Relaxed structures: CuBiF4

In CuBiF4, every F atom was replaced by H, Cl or Br. Each began in the structure of CuBiF4, and the atoms and the lattice relaxed within its symmetry.

CuBiF4 (Cmmm), unstable to distortion according to a learned potential, relaxed in PBE (doubtful):
{"group": "Cmmm", "cell": {"a": 6.849, "b": 7.337, "c": 3.861}, "sites": [["Bi", "2c", 0, 0.5, 0.5], ["Cu", "2a", 0, 0, 0], ["F", "4g", 0.2037, 0.5, 0], ["F", "4j", 0, 0.1949, 0.5]]}

CuBiH4 (Cmmm), unstable to distortion according to a learned potential, relaxed in PBE (doubtful):
{"group": "Cmmm", "cell": {"a": 6.385, "b": 7.161, "c": 3.033}, "sites": [["Bi", "2c", 0, 0.5, 0.5], ["Cu", "2a", 0, 0, 0], ["H", "4h", 0.1577, 0, 0.5], ["H", "4i", 0, 0.2251, 0]]}
